Li4AsP3Se8 (Cm)

This crystal was built from LiAsSe2 (Cc) by relaxing it anew from a structure of space group P-1, then replacing 75% of the As by P in an ordered pattern.

How was it computed?
VASP relaxed the cell in PBEsol, with PBE PAW potentials (Li_sv, P, As, Se), a 520 eV cutoff, Gaussian smearing of 0.02 eV. A copy was also relaxed with the machine-learned potential PET-OMat-S and r2SCAN (VASP).

Computing times, on virtual CPUs of a shared server
Method | k-points | One run
PBEsol (VASP) | 4×4×4 | 5 min on 1 CPU
r2SCAN (VASP) | 4×4×4 | 3.1 min on 2 CPUs
PET-OMat-S | n/a | under 1 s on 1 CPU
One run is the wall time to compute the 16-atom cell from scratch, at fixed geometry with those k-points, plus any analysis of its bands, orbitals and charges, which differs between methods.

The formation energy's elemental references include orthorhombic P.

What does the calculation predict?
Band gap (eV): PBEsol gives 0.00, r2SCAN gives 0.25
Formation energy (eV/atom): PBEsol gives −0.516, PET-OMat-S gives −0.514
Volume per atom (Å³): PBEsol gives 19.87, PET-OMat-S gives 21.87, r2SCAN gives 21.95
Bulk modulus (GPa): PET-OMat-S gives 18

It has no band gap in PBEsol.

What is known of its stability?
At 0 K, PET-OMat-S finds no imaginary vibration at the zone centre.

Where are the atoms?
data_Li4AsP3Se8
_symmetry_space_group_name_H-M 'Cm'
_symmetry_Int_Tables_number 8
_cell_length_a 12.881
_cell_length_b 7.637
_cell_length_c 7.603
_cell_angle_alpha 90
_cell_angle_beta 121.76
_cell_angle_gamma 90
loop_
_atom_site_label
_atom_site_fract_x
_atom_site_fract_y
_atom_site_fract_z
Li1 0.0018 0.2506 0.505
Li2 0.4989 0.2476 0.9984
As1 0.7075 0 0.9294
P1 0.2047 0 0.4177
P2 0.7941 0 0.5834
P3 0.2943 0 0.0827
Se1 0.2511 0.2327 0.2494
Se2 0.2522 0.2605 0.7421
Se3 0.0024 0 0.255
Se4 0.4936 0 0.7481
Se5 0.4976 0 0.2472
Se6 0.9978 0 0.7466